Cubic LuPdCuSn from first principles

This crystal was built from ScPdCuSn (F-43m) by replacing Sc by Lu.

How was it computed?
Our DFT code relaxed the cell in r2SCAN, with our DFT code's soft PAW datasets, plane waves to 500 eV, Gaussian smearing of 0.1 eV. A copy was also relaxed with the hybrid HSE06 (our DFT code), PBEsol (our DFT code) and the machine-learned potential PET-MAD-S 1.6.

Computing times, on virtual CPUs of a shared AMD EPYC server
Method | k-points | One run
r2SCAN (our DFT code) | 11×11×11 | 37 s on 1 CPU
PBEsol (our DFT code) | 11×11×11 | 22 s on 1 CPU
TM (VASP) | 11×11×11 | not given
r2SCAN+SOC (our DFT code) | 11×11×11 | 76 s on 1 CPU
HSE06 (our DFT code) | 9×9×9 | 37 s on 6 CPUs
HSE12s (our DFT code) | 9×9×9 | 34 s on 6 CPUs
PET-MAD-S 1.6 | n/a | under 1 s on 1 CPU
One run is the wall time to compute the 4-atom cell from scratch, at fixed geometry with those k-points, plus any analysis of its bands, orbitals and charges, which differs between methods.

HSE06 tends to make a metal's bands too wide and its moments too large, so a GGA is often nearer to measurement. The density of states is a broadened average over interpolated bands, and can be 20% or more from the value at the Fermi level itself.

What does the calculation predict?
Property | Method and value
Formation energy (eV/atom) | r2SCAN gives −0.630, HSE06 gives −0.752, PBEsol gives −0.636, PET-MAD-S 1.6 gives −0.634
Volume per atom (Å³) | r2SCAN gives 17.89, HSE06 gives 18.18, PBEsol gives 17.53, PET-MAD-S 1.6 gives 17.87
Bulk modulus (GPa) | HSE06 gives 109, PBEsol gives 120, PET-MAD-S 1.6 gives 106
Density of states at E_F (states/eV per atom) | r2SCAN gives 0.31, HSE06 gives 0.24, PBEsol gives 0.33
Shear modulus (GPa) | HSE06 gives 31, PBEsol gives 30, PET-MAD-S 1.6 gives 36
Debye temperature from elasticity (K) | HSE06 gives 219, PBEsol gives 215, PET-MAD-S 1.6 gives 233
Highest phonon at Γ (cm⁻¹) | r2SCAN gives 141, HSE06 gives 141, PBEsol gives 143, PET-MAD-S 1.6 gives 139

It has no band gap in r2SCAN, and the states at the Fermi level are mainly Lu d and Sn p. It has none in HSE06 or HSE12s either.

What is known of its stability?
At 0 K, r2SCAN finds no imaginary vibration at the zone centre.

Where are the atoms?
The crystal is cubic, F-43m (No. 216), with a = 6.591 Å. Its sites are Lu 4a (0, 0, 0); Cu 4d (1/4, 1/4, 3/4); Pd 4c (1/4, 1/4, 1/4); Sn 4b (0, 0, 1/2).